Relaxed structures: CdAl2O4

In CdAl2O4, every Cd atom was replaced by Mg, Co or Zn. Each began in the structure of CdAl2O4, and the atoms and the lattice relaxed within its symmetry.

CdAl2O4 (Fd-3m), relaxed in revPBE (Quantum ESPRESSO):
{"group": "Fd-3m", "origin": 2, "cell": {"a": 8.524}, "sites": [["Al", "16c", 0, 0, 0], ["Cd", "8b", 0.125, 0.125, 0.625], ["O", "32e", 0.0204, 0.0204, 0.2296]]}

ZnAl2O4 (Fd-3m), held on the lattice of CdAl2O4, relaxed in PBEsol (VASP):
{"group": "Fd-3m", "origin": 2, "cell": {"a": 8.394}, "sites": [["Al", "16c", 0, 0, 0], ["O", "32e", 0.0152, 0.0152, 0.2348], ["Zn", "8b", 0.125, 0.125, 0.625]]}

ZnAl2O4 (Fd-3m), held on the lattice of CdAl2O4, relaxed in LDA (CP2K):
{"group": "Fd-3m", "origin": 2, "cell": {"a": 8.316}, "sites": [["Al", "16c", 0, 0, 0], ["O", "32e", 0.0151, 0.0151, 0.2349], ["Zn", "8b", 0.125, 0.125, 0.625]]}
